Relaxed structures: RhCo3

Films of RhCo3 with (311) faces were cut to different thicknesses. Each has the bulk's composition, and bare surfaces. The in-plane lattice was held at the bulk's, and all atoms relaxed.

The (311) surface of RhCo3 (Pm-3m), 4.3 Å film, spin-polarized, relaxed in PBEsol:
16
Lattice="5.0453 0 0 -2.5227 8.3667 0 0 0 16.227" pbc="T T F"
Rh 0 5.968 6.547
Co 1.224 1.805 6.745
Co 3.822 1.805 6.745
Co 2.523 6.253 6.711
Rh 2.523 3.886 7.323
Co 0 3.72 7.522
Co -1.22 7.992 7.537
Co 1.22 7.992 7.537
Co 2.523 1.605 8.705
Co -1.22 5.699 8.69
Co 1.22 5.699 8.69
Rh 0 1.438 8.904
Co 1.299 3.519 9.482
Co 3.746 3.519 9.482
Co 2.523 7.438 9.516
Rh 0 7.722 9.68

The (311) surface of RhCo3 (Pm-3m), 4.3 Å film, spin-polarized, relaxed in r2SCAN:
16
Lattice="5.1239 0 0 -2.5619 8.497 0 0 0 16.227" pbc="T T F"
Rh 0 6.118 6.515
Co 2.562 6.392 6.731
Co 1.255 1.891 6.773
Co 3.869 1.891 6.773
Rh 2.562 3.971 7.327
Co 0 3.885 7.477
Co -1.226 8.134 7.557
Co 1.226 8.134 7.557
Co 2.562 1.522 8.75
Co -1.226 5.77 8.67
Co 1.226 5.77 8.67
Rh 0 1.436 8.9
Co 1.307 3.516 9.454
Co 3.817 3.516 9.454
Co 2.562 7.513 9.496
Rh 0 7.786 9.712

The (311) surface of RhCo3 (Pm-3m), 5.4 Å film, spin-polarized, relaxed in PBEsol:
20
Lattice="5.0453 0 0 -2.5227 8.3667 0 0 0 17.3027" pbc="T T F"
Rh 0 6.004 6.539
Co 1.279 1.838 6.613
Co 3.767 1.838 6.613
Co 2.523 6.252 6.683
Rh 2.523 3.837 7.409
Co 0 3.782 7.588
Co -1.227 7.966 7.618
Co 1.227 7.966 7.618
Rh 0 1.521 8.651
Co 2.523 1.521 8.651
Co -1.261 5.705 8.651
Co 1.261 5.705 8.651
Co 1.296 3.443 9.685
Co 3.75 3.443 9.685
Co 2.523 7.627 9.715
Rh 0 7.572 9.894
Co 0 5.157 10.62
Co 1.279 1.205 10.69
Co 3.767 1.205 10.69
Rh 2.523 5.405 10.764

The (311) surface of RhCo3 (Pm-3m), 5.4 Å film, spin-polarized, relaxed in r2SCAN:
20
Lattice="5.1239 0 0 -2.5619 8.497 0 0 0 17.3027" pbc="T T F"
Rh 0 6.133 6.54
Co 1.311 1.866 6.607
Co 3.813 1.866 6.607
Co 2.562 6.364 6.686
Rh 2.562 3.902 7.389
Co 0 3.877 7.574
Co -1.238 8.1 7.641
Co 1.238 8.1 7.641
Rh 0 1.545 8.651
Co 2.562 1.545 8.651
Co -1.281 5.793 8.651
Co 1.281 5.793 8.651
Co 1.324 3.487 9.661
Co 3.8 3.487 9.661
Co 2.562 7.71 9.728
Rh 0 7.685 9.914
Co 0 5.223 10.617
Co 1.311 1.224 10.695
Co 3.813 1.224 10.695
Rh 2.562 5.454 10.762

The (311) surface of RhCo3 (Pm-3m), 6.5 Å film, spin-polarized, relaxed in PBEsol:
24
Lattice="5.0453 0 0 -2.5227 8.3667 0 0 0 18.3783" pbc="T T F"
Co 1.258 1.853 6.646
Co 3.787 1.853 6.646
Rh 0 5.969 6.587
Co 2.523 6.247 6.719
Rh 2.523 3.856 7.406
Co -1.229 8.006 7.483
Co 1.229 8.006 7.483
Co 0 3.747 7.573
Rh 0 1.462 8.714
Co 2.523 1.571 8.656
Co -1.267 5.676 8.707
Co 1.267 5.676 8.707
Co 1.267 3.451 9.671
Co 3.778 3.451 9.671
Co 2.523 7.556 9.722
Rh 0 7.665 9.664
Co 0 5.38 10.805
Co 1.229 1.121 10.895
Co 3.817 1.121 10.895
Rh 2.523 5.271 10.972
Co 2.523 2.88 11.66
Co -1.258 7.274 11.732
Co 1.258 7.274 11.732
Rh 0 3.158 11.791

The (311) surface of RhCo3 (Pm-3m), 6.5 Å film, spin-polarized, relaxed in r2SCAN:
24
Lattice="5.1239 0 0 -2.5619 8.497 0 0 0 18.3783" pbc="T T F"
Co 1.318 1.919 6.642
Co 3.806 1.919 6.642
Rh 0 6.081 6.577
Co 2.562 6.404 6.762
Rh 2.562 3.943 7.416
Co -1.223 8.151 7.509
Co 1.223 8.151 7.509
Co 0 3.861 7.56
Rh 0 1.5 8.672
Co 2.562 1.602 8.714
Co -1.267 5.759 8.712
Co 1.267 5.759 8.712
Co 1.267 3.511 9.667
Co 3.857 3.511 9.667
Co 2.562 7.668 9.665
Rh 0 7.769 9.707
Co 0 5.409 10.818
Co 1.223 1.119 10.87
Co 3.901 1.119 10.87
Rh 2.562 5.326 10.962
Co 2.562 2.866 11.616
Co -1.318 7.351 11.736
Co 1.318 7.351 11.736
Rh 0 3.189 11.802
